Computed properties of YSc2Al2Sb5 (R3m)

This crystal was modelled from YSc2Al2N5 (R3m; itself made from ScN by substitution) by replacing N by Sb.

PBE: plane-wave DFT (VASP), gave the structure
MACE-MPA-0: machine-learned potential, relaxed for itself
r2SCAN: meta-GGA DFT (VASP), at the PBE geometry

Computing times, on virtual CPUs of a shared server
Method | k-points | One run
PBE (VASP) | 9×9×9 | 3.2 min on 8 CPUs
r2SCAN (VASP) | 9×9×9 | 14 min on 8 CPUs
MACE-MPA-0 | n/a | under 1 s on 1 CPU
One run is the wall time to compute the 10-atom cell from scratch, at fixed geometry with those k-points, plus any analysis of its bands, orbitals and charges, which differs between methods.

The density of states is a broadened average over interpolated bands, and can be 20% or more from the value at the Fermi level itself.

The crystal is trigonal (R3m). Its primitive cell in POSCAR format:
YSc2Al2Sb5
1.0
-2.062 -3.5715 0
2.062 -3.5715 0
2.062 1.1905 17.5327
Sb Al Sc Y
5 2 2 1
Direct
0.3937 0.3031 0.0906
0.1938 0.9031 0.2908
0.0101 0.4949 0.5152
0.7994 0.1003 0.6991
0.6033 0.6983 0.905
0.9991 0.0004 0.9987
0.4028 0.7986 0.6041
0.7966 0.6017 0.195
0.2012 0.3994 0.8018
0.5998 0.2001 0.3997

Method | Formation energy (eV/atom) | Volume per atom (Å³) | Bulk modulus (GPa) | Density of states at E_F (states/eV per atom)
PBE | −0.483 | 25.82 | n/a | 0.41
MACE-MPA-0 | −0.495 | 25.71 | 56 | n/a
r2SCAN | n/a | n/a | n/a | 0.32

It has no band gap in PBE, and the states at the Fermi level are mainly Sc d and Sb p.

At 0 K, MACE-MPA-0 finds it unstable, with imaginary vibration in a supercell of 40 atoms (down to 32i cm⁻¹).